Crystal record: RbSe2 (I4/mmm)

RbSe2 was derived from RbO2 (I4/mmm) by replacing O by Se.

How was it computed?
PBEsol: plane-wave DFT (our DFT code), gave the structure
MACE-MPA-0: machine-learned potential, relaxed for itself

Computing times, on virtual CPUs of a shared Intel Xeon (Granite Rapids) server
Method | k-points | One run
PBEsol (our DFT code) | 10×10×10 | 30 s on 1 CPU
r2SCAN (our DFT code) | 10×10×10 | 37 s on 1 CPU
MACE-MPA-0 | n/a | under 1 s on 1 CPU
One run is the wall time to compute the 3-atom cell from scratch, at fixed geometry with those k-points, plus any analysis of its bands, orbitals and charges, which differs between methods.

A machine-learned potential finds that this structure, once disturbed, distorts and gains at least 158 meV per atom. The plasma energy is the unscreened one, from the bands' slopes on the Fermi surface, which was sampled on a fine grid of its own, and not on the k-mesh. It is not the plasmon's energy, which is shifted by transitions between bands. Among metals that have been measured, Drude fits to optical data mostly come within 10% of such values for simple and noble metals. They are up to about 40% lower for transition metals and their compounds, and lower still for strongly correlated ones. The mean over directions is a root mean square, and can be far from the value in any one direction: here the values in the basal plane and along c differ by a factor of up to 2.1. The product ρλ of resistivity and mean free path follows from the Fermi surface alone, which was sampled on a fine grid of its own, and not on the k-mesh. It assumes one mean free path λ for all electrons, and gives neither ρ nor λ by itself. The smaller it is, the less resistivity a thin film's or wire's surfaces add. As a guide to real films it is rough: among metals that have been measured, fits to resistivity against thickness match it for some, and are larger for most, at times tenfold. The mean over directions is a harmonic one, and can be far from the value in any one direction: here the values in the basal plane and along c differ by a factor of up to 3.4.

Where are the atoms?
The crystal is tetragonal (I4/mmm). Its primitive cell in POSCAR format:
RbSe2
1.0
-2.3412 2.3412 4.4584
2.3412 -2.3412 4.4584
2.3412 2.3412 -4.4584
Se Rb
2 1
Direct
0.3716 0.3716 0
0.6284 0.6284 0
0 0 0

What does the calculation predict?
Property | Method and value
Formation energy (eV/atom) | PBEsol gives −0.485, MACE-MPA-0 gives −0.513
Volume per atom (Å³) | PBEsol gives 32.58, MACE-MPA-0 gives 36.36
Drude plasma energy (mean over directions), in eV | PBEsol gives 2.87
Resistivity times mean free path, ρλ (mean over directions), in 10⁻¹⁶ Ω m² | PBEsol gives 20.0

It has no band gap in PBEsol, and the states at the Fermi level are mainly Se p.

What is known of its stability?
At 0 K, PBEsol finds it unstable against strain, though PBEsol in the program VASP finds no imaginary vibration at the zone centre.